Trigonal Pd2PtIn3 from first principles

Pd2PtIn3 was modelled from PdIn (Pm-3m) by replacing 33.3% of the Pd by Pt in an ordered pattern.

Structure relaxed by r2SCAN in our DFT code. Also run on that structure: RPA@r2SCAN (VASP). Relaxed separately: the hybrid HSE06 (our DFT code) and PBEsol (our DFT code).

Computing times, on virtual CPUs of a shared AMD EPYC server
Method | k-points | One run
r2SCAN (our DFT code) | 9×9×6 | 40 s on 1 CPU
r2SCAN (VASP) | 9×9×6 | not given
PBEsol (our DFT code) | 9×9×6 | 21 s on 1 CPU
LAK (VASP) | 9×9×6 | not given
MS-B86bl (VASP) | 9×9×6 | not given
HSE06 (our DFT code) | 7×7×5 | 33 s on 4 CPUs
RPA@r2SCAN (VASP) | n/a | not given
One run is the wall time to compute the 6-atom cell from scratch, at fixed geometry with those k-points, plus any analysis of its bands, orbitals and charges, which differs between methods. The RPA's time for a cell covers about twenty starts of its program, on the primitive cell and several k-meshes, which count as one run.

The RPA's numerical error is about 5 meV per atom in a crystal with a clear gap and 15 in one without, or at times three times that, so it doesn't resolve smaller differences. HSE06 tends to make a metal's bands too wide and its moments too large, so a GGA is often nearer to measurement. The density of states is a broadened average over interpolated bands, and can be 20% or more from the value at the Fermi level itself.

data_Pd2PtIn3
_symmetry_space_group_name_H-M 'P-3m1'
_symmetry_Int_Tables_number 164
_cell_length_a 4.613
_cell_length_b 4.613
_cell_length_c 5.722
_cell_angle_alpha 90
_cell_angle_beta 90
_cell_angle_gamma 120
loop_
_atom_site_label
_atom_site_fract_x
_atom_site_fract_y
_atom_site_fract_z
Pt1 0 0 0
Pd1 0.6667 0.3333 0.3526
In1 0.3333 0.6667 0.1596
In2 0 0 0.5

Formation energy (eV/atom): r2SCAN gives −0.551, HSE06 gives −0.688, PBEsol gives −0.493, RPA@r2SCAN gives −0.570
Volume per atom (Å³): r2SCAN gives 17.58, HSE06 gives 17.53, PBEsol gives 17.25
Bulk modulus (GPa): HSE06 gives 137, PBEsol gives 141
Density of states within 0.4 eV of E_F (states/eV per atom): r2SCAN gives 0.32, HSE06 gives 0.26, PBEsol gives 0.36

It has no band gap in r2SCAN. It has none in HSE06 either. LAK in the program VASP disagrees on the volume per atom, giving 18.91 Å³.

At 0 K, r2SCAN finds no imaginary vibration at the zone centre. Its r2SCAN energy of mixing from PdIn and PtIn in the Pm-3m structure is −19 meV/atom. In RPA@r2SCAN (VASP), at the r2SCAN geometry, this crystal's energy of mixing from PdIn and PtIn in the Pm-3m structure is −7.2 meV/atom.